Magnetic moments of ScMn6Sn4Ge2 (P6/mmm)

The starting structure is Materials Project mp-1209064.

VASP relaxed the atoms and the lattice in PBE, with PBE PAW potentials (Sc_sv, Mn_pv, Ge_d, Sn_d), a 520 eV cutoff, Gaussian smearing of 0.1 eV and 6×6×3 k-points along the computed cell's own vectors. The spins are collinear and spin–orbit coupling is left out, so no moment has an orbital part. An atom's moment is the part within a sphere round it, so the atoms' moments needn't add up to the cell's. In a test, such moments on V to Ni lay typically 0.2 to 0.4 μB from measured ordered moments. In a test, a search of spin orders like the one below ended with antiparallel spins for three in four known antiferromagnets, and with parallel ones for seven in eight ferromagnets.

Computing times, on virtual CPUs of a shared Intel Xeon server
Method | k-points | Work | Runs | Total CPU time
PBE (VASP) | 6×6×3 | 1 cell of 13 atoms, relaxed | 5 | 4.4 h
A total includes any relaxation, mostly from another method's geometry, and further runs for band edges, spin states, other properties or references, whose cells and meshes can differ.

The PBE formation energy is against the pure elements, each relaxed by the same method, and has no fitted corrections. In a test on known compounds, such values lay typically 0.05 eV per atom from measured enthalpies, and over 0.18 in one case of ten. It doesn't show whether the crystal is stable against other compounds.

The crystal is hexagonal, P6/mmm (No. 191), with a = 5.313 Å, c = 8.638 Å. These and the sites are of the conventional cell, and the computed one has 13 atoms.

Element | Site | Position | Spin moment in PBE (μB)
Sc | 1a | 0, 0, 0 | −0.30
Mn | 6i | 0, 1/2, 0.2319 | 2.27
Ge | 2c | 1/3, 2/3, 0 | −0.11
Sn | 2d | 1/3, 2/3, 1/2 | −0.11
Sn | 2e | 0, 0, 0.3284 | −0.12

Net spin moment of the 13-atom cell: PBE gives 12.60 μB
Formation energy: PBE gives −0.198 eV/atom
Volume: PBE gives 16.24 Å³ per atom

In PBE the state given has parallel spins, and no gap or one of under 0.1 eV. Its spins started with sizes of 4 μB on Mn. The crystal was first relaxed from a start with parallel spins, and two other patterns of signs were then tried at that geometry. The first state is the one given. The nearest other had antiparallel spins that cancel, and lay 28 meV per atom of Mn above it. An order that wasn't tried may lie lower. The relaxation kept the symmetry of the atoms and their starting spins. Any distortions of under 0.02 Å were then averaged out.